Relaxed structures: Ta2Nb3C5

Biaxial strain was applied to Ta2Nb3C5 in the (0001) plane. Positive strain is tensile. Indices refer to the conventional cell of the ordered crystal (R-3m). On the cubic axes of the simpler crystal in which Nb and Ta aren't told apart, (0001) is of the type {111}. The atoms and the rest of the lattice relaxed, so that the only stress is the imposed one.

Ta2Nb3C5 (R-3m), -1% biaxial strain in the (0001) plane, relaxed in PBE (Quantum ESPRESSO):
{"group": "R-3m", "cell": {"a": 3.136, "c": 39.094}, "sites": [["C", "3a", 0, 0, 0], ["C", "6c", 0, 0, 0.2004], ["C", "6c", 0, 0, 0.4004], ["Nb", "3b", 0, 0, 0.5], ["Nb", "6c", 0, 0, 0.3002], ["Ta", "6c", 0, 0, 0.1001]]}

Ta2Nb3C5 (R-3m), -0.5% biaxial strain in the (0001) plane, relaxed in PBE (Quantum ESPRESSO):
{"group": "R-3m", "cell": {"a": 3.152, "c": 38.951}, "sites": [["C", "3a", 0, 0, 0], ["C", "6c", 0, 0, 0.2004], ["C", "6c", 0, 0, 0.4004], ["Nb", "3b", 0, 0, 0.5], ["Nb", "6c", 0, 0, 0.3002], ["Ta", "6c", 0, 0, 0.1001]]}

Ta2Nb3C5 (R-3m), +0.5% biaxial strain in the (0001) plane, relaxed in PBE (Quantum ESPRESSO):
{"group": "R-3m", "cell": {"a": 3.183, "c": 38.67}, "sites": [["C", "3a", 0, 0, 0], ["C", "6c", 0, 0, 0.2005], ["C", "6c", 0, 0, 0.4004], ["Nb", "3b", 0, 0, 0.5], ["Nb", "6c", 0, 0, 0.3002], ["Ta", "6c", 0, 0, 0.1001]]}

Ta2Nb3C5 (R-3m), +1% biaxial strain in the (0001) plane, relaxed in PBE (Quantum ESPRESSO):
{"group": "R-3m", "cell": {"a": 3.199, "c": 38.53}, "sites": [["C", "3a", 0, 0, 0], ["C", "6c", 0, 0, 0.2005], ["C", "6c", 0, 0, 0.4005], ["Nb", "3b", 0, 0, 0.5], ["Nb", "6c", 0, 0, 0.3003], ["Ta", "6c", 0, 0, 0.1001]]}

Ta2Nb3C5 (R-3m), +1% biaxial strain in the (0001) plane, other dimensions held, relaxed in PBE (Quantum ESPRESSO):
{"group": "R-3m", "cell": {"a": 3.199, "c": 38.806}, "sites": [["C", "3a", 0, 0, 0], ["C", "6c", 0, 0, 0.2005], ["C", "6c", 0, 0, 0.4005], ["Nb", "3b", 0, 0, 0.5], ["Nb", "6c", 0, 0, 0.3003], ["Ta", "6c", 0, 0, 0.1001]]}
